Hf3FeAl2C (Fd-3m)

The starting structure is that of Ta3CoAl2C (Fd-3m), with Co replaced by Fe, and Ta replaced by Hf.

Method
VASP relaxed the atoms and the lattice in PBE, with PBE PAW potentials (C, Al, Fe_pv, Hf_pv), a 520 eV cutoff, Gaussian smearing of 0.1 eV and 4×4×4 k-points along the computed cell's own vectors. The spins are collinear and spin–orbit coupling is left out, so no moment has an orbital part. An atom's moment is the part within a sphere round it, so the atoms' moments needn't add up to the cell's. In a test, a search of spin orders like the one below ended with antiparallel spins for three in four known antiferromagnets, and with parallel ones for seven in eight ferromagnets.

Computing times, on virtual CPUs of a shared server
Method | k-points | Work | Runs | Total CPU time
PBE (VASP) | 4×4×4 | 1 cell of 28 atoms, relaxed | 4 | 4.7 h
A total includes any relaxation, mostly from another method's geometry, and further runs for band edges, spin states, other properties or references, whose cells and meshes can differ.

The PBE formation energy is against the pure elements, each relaxed by the same method, and has no fitted corrections. In a test on known compounds, such values lay typically 0.05 eV per atom from measured enthalpies, and over 0.18 in one case of ten. It doesn't show whether the crystal is stable against other compounds.

Structure
The crystal is cubic (Fd-3m). Its 28-atom cell in fractional coordinates:
a, b, c = 8.488, 8.488, 8.488 Å; α, β, γ = 60°, 60°, 60°
C 0.125 0.125 0.125
C 0.625 0.125 0.125
C 0.125 0.625 0.125
C 0.125 0.125 0.625
Al 0.4201 0.4201 0.4201
Al 0.5104 0.8299 0.8299
Al 0.8299 0.5104 0.8299
Al 0.8299 0.8299 0.5104
Al 0.4201 0.7396 0.4201
Al 0.4201 0.4201 0.7396
Al 0.7396 0.4201 0.4201
Al 0.8299 0.8299 0.8299
Fe 0.625 0.625 0.625
Fe 0.125 0.625 0.625
Fe 0.625 0.125 0.625
Fe 0.625 0.625 0.125
Hf 0.0512 0.4488 0.0512
Hf 0.8012 0.1988 0.1988
Hf 0.1988 0.8012 0.8012
Hf 0.8012 0.1988 0.8012
Hf 0.1988 0.1988 0.8012
Hf 0.8012 0.8012 0.1988
Hf 0.0512 0.0512 0.4488
Hf 0.4488 0.0512 0.0512
Hf 0.0512 0.4488 0.4488
Hf 0.4488 0.4488 0.0512
Hf 0.1988 0.8012 0.1988
Hf 0.4488 0.0512 0.4488

Spin moments in μB, in the same order of atoms:
PBE: 0.00 0.00 0.00 0.00 0.00 0.00 0.00 0.00 0.00 0.00 0.00 0.00 0.33 0.33 0.33 0.33 −0.04 −0.04 −0.04 −0.04 −0.04 −0.04 −0.04 −0.04 −0.04 −0.04 −0.04 −0.04

Results
Property | Method and value
Net spin moment of the 28-atom cell | PBE gives 0.61 μB
Formation energy | PBE gives −0.592 eV/atom
Volume | PBE gives 15.44 Å³ per atom

In PBE the state given has parallel spins, and no gap or one of under 0.1 eV. Its spins started with sizes of 3 μB on Fe. The crystal was first relaxed from a start with parallel spins, and two other patterns of signs were then tried at that geometry. The first state is the one given. The nearest other had antiparallel spins that cancel, and lay within 1 meV per atom of Fe of it, above or below. So small a difference leaves the true order open. The relaxation kept the symmetry of the atoms and their starting spins. Any distortions of under 0.02 Å were then averaged out.